Relaxed structures: Si3C

The amount of Al in Si3C was varied, by putting it in place of one Si atom (next to 4 Si) in cells of 32, 16 and 8 atoms. In each cell the atoms and the lattice relaxed.

Si3C (P-4m2), relaxed in LAK (VASP):
{"group": "P-4m2", "cell": {"a": 3.45, "c": 5.018}, "sites": [["C", "1b", 0.5, 0.5, 0], ["Si", "1d", 0, 0, 0.5], ["Si", "2g", 0, 0.5, 0.7942]]}

Al substituting for Si (next to 4 Si) in Si3C (P-4m2), 4.17% Al, relaxed in r2SCAN (VASP):
{"group": "I-42m", "cell": {"a": 9.603, "c": 10.18}, "sites": [["Al", "2b", 0, 0, 0.5], ["C", "16j", 0.0005, 0.2525, 0.7555], ["Si", "2a", 0, 0, 0], ["Si", "4c", 0, 0.5, 0], ["Si", "8i", 0.1242, 0.1242, 0.3386], ["Si", "8i", 0.1282, 0.1282, 0.8547], ["Si", "8i", 0.2433, 0.2433, 0.5009], ["Si", "16j", 0.1224, 0.3741, 0.6478]]}

Al substituting for Si (next to 4 Si) in Si3C (P-4m2), 4.17% Al, relaxed in PBE (VASP):
{"group": "I-42m", "cell": {"a": 9.613, "c": 10.269}, "sites": [["Al", "2b", 0, 0, 0.5], ["C", "16j", 0.0007, 0.2526, 0.7561], ["Si", "2a", 0, 0, 0], ["Si", "4c", 0, 0.5, 0], ["Si", "8i", 0.1238, 0.1238, 0.3358], ["Si", "8i", 0.1291, 0.1291, 0.8544], ["Si", "8i", 0.2416, 0.2416, 0.5011], ["Si", "16j", 0.122, 0.3738, 0.6486]]}

Al substituting for Si (next to 4 Si) in Si3C (P-4m2), 8.33% Al, relaxed in r2SCAN (VASP):
{"group": "I-4m2", "cell": {"a": 6.747, "c": 10.359}, "sites": [["Al", "2a", 0, 0, 0], ["C", "8h", 0.2493, 0.2507, 0.75], ["Si", "2b", 0, 0, 0.5], ["Si", "4f", 0, 0.5, 0.0004], ["Si", "8i", 0, 0.25, 0.1562], ["Si", "8i", 0, 0.2502, 0.648]]}

Al substituting for Si (next to 4 Si) in Si3C (P-4m2), 8.33% Al, relaxed in PBE (VASP):
{"group": "I-4m2", "cell": {"a": 6.766, "c": 10.429}, "sites": [["Al", "2a", 0, 0, 0], ["C", "8h", 0.2491, 0.2509, 0.75], ["Si", "2b", 0, 0, 0.5], ["Si", "4f", 0, 0.5, 0.0004], ["Si", "8i", 0, 0.2499, 0.157], ["Si", "8i", 0, 0.25, 0.6487]]}

Al substituting for Si (next to 4 Si) in Si3C (P-4m2), 16.7% Al, relaxed in r2SCAN (VASP):
{"group": "I-42m", "cell": {"a": 4.646, "c": 10.87}, "sites": [["Al", "2b", 0, 0, 0.5], ["C", "4d", 0, 0.5, 0.25], ["Si", "2a", 0, 0, 0], ["Si", "8i", 0.2466, 0.2466, 0.8439]]}

Al substituting for Si (next to 4 Si) in Si3C (P-4m2), 16.7% Al, relaxed in PBE (VASP):
{"group": "I-42m", "cell": {"a": 4.646, "c": 10.996}, "sites": [["Al", "2b", 0, 0, 0.5], ["C", "4d", 0, 0.5, 0.25], ["Si", "2a", 0, 0, 0], ["Si", "8i", 0.2467, 0.2467, 0.8433]]}

Al substituting for Si (next to 4 Si) in Si3C (P-4m2), 16.7% Al, relaxed in PBEsol (Quantum ESPRESSO):
{"group": "I-42m", "cell": {"a": 4.589, "c": 11.005}, "sites": [["Al", "2b", 0, 0, 0.5], ["C", "4d", 0, 0.5, 0.25], ["Si", "2a", 0, 0, 0], ["Si", "8i", 0.2464, 0.2464, 0.8427]]}

Al substituting for Si (next to 4 Si) in Si3C (P-4m2), 16.7% Al, relaxed in LAK (VASP):
{"group": "I-42m", "cell": {"a": 4.701, "c": 10.782}, "sites": [["Al", "2b", 0, 0, 0.5], ["C", "4d", 0, 0.5, 0.25], ["Si", "2a", 0, 0, 0], ["Si", "8i", 0.2463, 0.2463, 0.8449]]}
